Relaxed structures: MnNi3

One point defect at a time was put into MnNi3: Ni vacancy; C interstitial. The perfect cell has 32 atoms. Its lattice was held, and the atoms relaxed.

A neutral C interstitial in MnNi3 (Pm-3m), 32-atom cell, spin-polarized, relaxed in PBEsol (Quantum ESPRESSO):
{"group": "Pm-3m", "cell": {"a": 7.011}, "sites": [["C", "1a", 0, 0, 0], ["Mn", "8g", 0.254, 0.254, 0.254], ["Ni", "6e", 0, 0, 0.2615], ["Ni", "6f", 0.2508, 0.5, 0.5], ["Ni", "12h", 0, 0.2524, 0.5]]}
